Trigonal NaBaCrF6 from first principles

The starting structure is that of LiSrNiF6 (P-31c), with Ni replaced by Cr, Sr replaced by Ba, and Li replaced by Na.

Method
VASP relaxed the atoms and the lattice in PBE+U, with PBE PAW potentials (F, Na_pv, Cr_pv, Ba_sv_GW), a 520 eV cutoff, Gaussian smearing of 0.05 eV, U = 3.7 eV on Cr d and 5×5×2 k-points along the computed cell's own vectors. r2SCAN was run once at that geometry, with no U, from the same starting spins. Its potential for Cr has the 3p shell in the core. The spins are collinear and spin–orbit coupling is left out, so no moment has an orbital part. An atom's moment is the part within a sphere round it, so the atoms' moments needn't add up to the cell's. In a test, such moments on V to Ni lay typically 0.2 to 0.4 μB from measured ordered moments. In a test, a search of spin orders like the one below ended with antiparallel spins for three in four known antiferromagnets, and with parallel ones for seven in eight ferromagnets.

Computing times, on virtual CPUs of a shared server
Method | k-points | Work | Runs | Total CPU time
PBE+U (VASP) | 5×5×2 | 1 cell of 18 atoms, relaxed | 6 | 74 min
r2SCAN (VASP) | 5×5×2 | 1 cell of 18 atoms, fixed geometry | 1 | 35 min
A total includes any relaxation, mostly from another method's geometry, and further runs for band edges, spin states, other properties or references, whose cells and meshes can differ.

The PBE+U formation energy is against the pure elements, each relaxed by the same method but with no U on Cr. It includes the fitted corrections of Wang et al. (2021) that the Materials Project uses: −0.462 eV for each F and −1.999 eV for each Cr. In a test on known compounds, such values lay typically 0.05 eV per atom from measured enthalpies, and over 0.18 in one case of ten. It doesn't show whether the crystal is stable against other compounds.

Structure
The crystal is trigonal, P-31c (No. 163), with a = 5.687 Å, c = 10.818 Å. These and the sites are of the conventional cell, and the computed one has 18 atoms.

Element | Site | Position | Spin moment in PBE+U (μB) | Spin moment in r2SCAN (μB)
F | 12i | 0.3887, 0.0468, 0.1467 | 0.00 | 0.01
Na | 2c | 1/3, 2/3, 1/4 | 0.00 | 0.00
Cr | 2d | 2/3, 1/3, 1/4 | 2.91 | 2.87
Ba | 2b | 0, 0, 0 | 0.00 | 0.00

Results
Property | Method and value
Net spin moment of the 18-atom cell | PBE+U gives 6.00 μB, r2SCAN gives 6.00 μB
Formation energy | PBE+U gives −3.487 eV/atom
Volume | PBE+U gives 16.84 Å³ per atom

In PBE+U the state given has parallel spins, and a gap at the computed k-points. Its spins started with sizes of 4 μB on Cr. The crystal was first relaxed from a start with parallel spins, and one other pattern of signs was then tried at that geometry. The first state is the one given. The other had antiparallel spins that cancel, and lay within 1 meV per atom of Cr of it, above or below. So small a difference leaves the true order open. The relaxation kept the symmetry of the atoms and their starting spins. Any distortions of under 0.02 Å were then averaged out.